Relaxed structures: BaSnO3

In BaSnO3, one Sn atom in 7 was replaced by As, Mo or Pt. All runs used one cell of 35 atoms, in which the atoms and the lattice relaxed.

As substituting for Sn in BaSnO3 (Pm-3m), 1 in 7, relaxed in r2SCAN:
{"group": "R-3", "cell": {"a": 15.418, "c": 7.138}, "sites": [["As", "3a", 0, 0, 0], ["Ba", "3b", 0, 0, 0.5], ["Ba", "18f", 0.0472, 0.8111, 0.1656], ["O", "9d", 0, 0.5, 0.5], ["O", "18f", 0.0231, 0.9101, 0.8426], ["O", "18f", 0.025, 0.4066, 0.832], ["O", "18f", 0.0703, 0.2122, 0.5011], ["Sn", "18f", 0.0473, 0.8098, 0.6675]]}

As substituting for Sn in BaSnO3 (Pm-3m), 1 in 7, relaxed in PBEsol:
{"group": "R-3", "cell": {"a": 15.38, "c": 7.121}, "sites": [["As", "3a", 0, 0, 0], ["Ba", "3b", 0, 0, 0.5], ["Ba", "18f", 0.0472, 0.8112, 0.1656], ["O", "9d", 0, 0.5, 0.5], ["O", "18f", 0.0231, 0.9104, 0.8431], ["O", "18f", 0.0252, 0.4071, 0.8317], ["O", "18f", 0.07, 0.2118, 0.5015], ["Sn", "18f", 0.0473, 0.81, 0.6678]]}

As substituting for Sn in BaSnO3 (Pm-3m), 1 in 7, relaxed in r2SCAN+rVV10:
{"group": "R-3", "cell": {"a": 15.367, "c": 7.115}, "sites": [["As", "3a", 0, 0, 0], ["Ba", "3b", 0, 0, 0.5], ["Ba", "18f", 0.0473, 0.811, 0.1657], ["O", "9d", 0, 0.5, 0.5], ["O", "18f", 0.0231, 0.91, 0.8425], ["O", "18f", 0.0249, 0.4066, 0.8319], ["O", "18f", 0.0703, 0.2122, 0.5011], ["Sn", "18f", 0.0473, 0.8099, 0.6678]]}

Mo substituting for Sn in BaSnO3 (Pm-3m), 1 in 7, spin-polarized, relaxed in r2SCAN:
{"group": "R-3", "cell": {"a": 15.453, "c": 7.137}, "sites": [["Ba", "3b", 0, 0, 0.5], ["Ba", "18f", 0.0475, 0.8101, 0.166], ["Mo", "3a", 0, 0, 0], ["O", "9d", 0, 0.5, 0.5], ["O", "18f", 0.0238, 0.9052, 0.8366], ["O", "18f", 0.024, 0.4052, 0.8332], ["O", "18f", 0.0711, 0.2134, 0.5003], ["Sn", "18f", 0.0475, 0.8096, 0.667]]}

Mo substituting for Sn in BaSnO3 (Pm-3m), 1 in 7, spin-polarized, relaxed in PBEsol:
{"group": "R-3", "cell": {"a": 15.437, "c": 7.141}, "sites": [["Ba", "3b", 0, 0, 0.5], ["Ba", "18f", 0.0477, 0.8095, 0.1665], ["Mo", "3a", 0, 0, 0], ["O", "9d", 0, 0.5, 0.5], ["O", "18f", 0.0234, 0.9077, 0.8385], ["O", "18f", 0.0249, 0.4064, 0.8334], ["O", "18f", 0.0702, 0.2125, 0.5016], ["Sn", "18f", 0.0476, 0.81, 0.6672]]}

Mo substituting for Sn in BaSnO3 (Pm-3m), 1 in 7, spin-polarized, relaxed in r2SCAN+rVV10:
{"group": "R-3", "cell": {"a": 15.405, "c": 7.115}, "sites": [["Ba", "3b", 0, 0, 0.5], ["Ba", "18f", 0.0475, 0.8101, 0.1661], ["Mo", "3a", 0, 0, 0], ["O", "9d", 0, 0.5, 0.5], ["O", "18f", 0.0237, 0.9052, 0.8365], ["O", "18f", 0.024, 0.4052, 0.8333], ["O", "18f", 0.0711, 0.2135, 0.5003], ["Sn", "18f", 0.0475, 0.8096, 0.667]]}

Pt substituting for Sn in BaSnO3 (Pm-3m), 1 in 7, relaxed in r2SCAN:
{"group": "R-3", "cell": {"a": 15.409, "c": 7.135}, "sites": [["Ba", "3b", 0, 0, 0.5], ["Ba", "18f", 0.0468, 0.8125, 0.1643], ["O", "9d", 0, 0.5, 0.5], ["O", "18f", 0.0238, 0.9055, 0.8347], ["O", "18f", 0.0246, 0.4055, 0.8339], ["O", "18f", 0.0711, 0.2137, 0.5007], ["Pt", "3a", 0, 0, 0], ["Sn", "18f", 0.0476, 0.809, 0.6655]]}

Pt substituting for Sn in BaSnO3 (Pm-3m), 1 in 7, relaxed in PBEsol:
{"group": "R-3", "cell": {"a": 15.364, "c": 7.115}, "sites": [["Ba", "3b", 0, 0, 0.5], ["Ba", "18f", 0.0467, 0.8128, 0.1641], ["O", "9d", 0, 0.5, 0.5], ["O", "18f", 0.0238, 0.9058, 0.8357], ["O", "18f", 0.0248, 0.406, 0.8335], ["O", "18f", 0.0708, 0.2132, 0.5011], ["Pt", "3a", 0, 0, 0], ["Sn", "18f", 0.0475, 0.8091, 0.6658]]}

Pt substituting for Sn in BaSnO3 (Pm-3m), 1 in 7, relaxed in r2SCAN+rVV10:
{"group": "R-3", "cell": {"a": 15.358, "c": 7.112}, "sites": [["Ba", "3b", 0, 0, 0.5], ["Ba", "18f", 0.0468, 0.8124, 0.1643], ["O", "9d", 0, 0.5, 0.5], ["O", "18f", 0.0238, 0.9055, 0.8347], ["O", "18f", 0.0245, 0.4055, 0.8339], ["O", "18f", 0.0711, 0.2137, 0.5007], ["Pt", "3a", 0, 0, 0], ["Sn", "18f", 0.0476, 0.809, 0.6656]]}
